Relaxed structures: Ga2AlN3

Biaxial strain was applied to Ga2AlN3 in the (001) plane. Positive strain is tensile. Indices refer to the conventional cell of the ordered crystal (Cm). On the hexagonal axes of the simpler crystal in which Al and Ga aren't told apart, (001) is of the type {10-11}. The atoms and the rest of the lattice relaxed, so that the only stress is the imposed one.

Ga2AlN3 (Cm), -0.75% biaxial strain in the (001) plane, relaxed in PBE (VASP):
{"group": "Cm", "cell": {"a": 11.643, "b": 3.164, "c": 7.6, "beta": 104.97}, "sites": [["Al", "2a", 0.2783, 0, 0.0546], ["Al", "2a", 0.3871, 0.5, 0.781], ["Ga", "2a", 0.0553, 0.5, 0.1093], ["Ga", "2a", 0.1106, 0.5, 0.7245], ["Ga", "2a", 0.2232, 0, 0.4452], ["Ga", "2a", 0.4434, 0.5, 0.3898], ["N", "2a", 0.0098, 0, 0.656], ["N", "2a", 0.0703, 0, 0.264], ["N", "2a", 0.1863, 0.5, 0.9881], ["N", "2a", 0.2398, 0.5, 0.6012], ["N", "2a", 0.3458, 0, 0.3103], ["N", "2a", 0.4, 0, 0.926]]}

Ga2AlN3 (Cm), +0.75% biaxial strain in the (001) plane, relaxed in PBE (VASP):
{"group": "Cm", "cell": {"a": 11.819, "b": 3.211, "c": 7.53, "beta": 105.22}, "sites": [["Al", "2a", 0.278, 0, 0.0539], ["Al", "2a", 0.3871, 0.5, 0.7809], ["Ga", "2a", 0.0552, 0.5, 0.1089], ["Ga", "2a", 0.1102, 0.5, 0.7235], ["Ga", "2a", 0.2231, 0, 0.4449], ["Ga", "2a", 0.443, 0.5, 0.3888], ["N", "2a", 0.0107, 0, 0.6579], ["N", "2a", 0.0699, 0, 0.2633], ["N", "2a", 0.1871, 0.5, 0.9898], ["N", "2a", 0.2395, 0.5, 0.6007], ["N", "2a", 0.3466, 0, 0.312], ["N", "2a", 0.3995, 0, 0.9253]]}

Ga2AlN3 (Cm), +1.5% biaxial strain in the (001) plane, relaxed in PBE (VASP):
{"group": "Cm", "cell": {"a": 11.907, "b": 3.235, "c": 7.494, "beta": 105.34}, "sites": [["Al", "2a", 0.2779, 0, 0.0535], ["Al", "2a", 0.3871, 0.5, 0.7808], ["Ga", "2a", 0.0552, 0.5, 0.1087], ["Ga", "2a", 0.1101, 0.5, 0.723], ["Ga", "2a", 0.2231, 0, 0.4448], ["Ga", "2a", 0.4428, 0.5, 0.3884], ["N", "2a", 0.0111, 0, 0.6589], ["N", "2a", 0.0697, 0, 0.263], ["N", "2a", 0.1875, 0.5, 0.9907], ["N", "2a", 0.2393, 0.5, 0.6003], ["N", "2a", 0.347, 0, 0.3129], ["N", "2a", 0.3993, 0, 0.9249]]}

Ga2AlN3 (Cm), +1.5% biaxial strain in the (001) plane, other dimensions held, relaxed in PBE (VASP):
{"group": "Cm", "cell": {"a": 11.907, "b": 3.235, "c": 7.573, "beta": 105.31}, "sites": [["Al", "2a", 0.2781, 0, 0.0539], ["Al", "2a", 0.3871, 0.5, 0.7808], ["Ga", "2a", 0.0553, 0.5, 0.109], ["Ga", "2a", 0.1102, 0.5, 0.7235], ["Ga", "2a", 0.2231, 0, 0.4449], ["Ga", "2a", 0.443, 0.5, 0.3887], ["N", "2a", 0.0107, 0, 0.658], ["N", "2a", 0.0698, 0, 0.2633], ["N", "2a", 0.1871, 0.5, 0.99], ["N", "2a", 0.2395, 0.5, 0.6006], ["N", "2a", 0.3466, 0, 0.3121], ["N", "2a", 0.3994, 0, 0.9252]]}
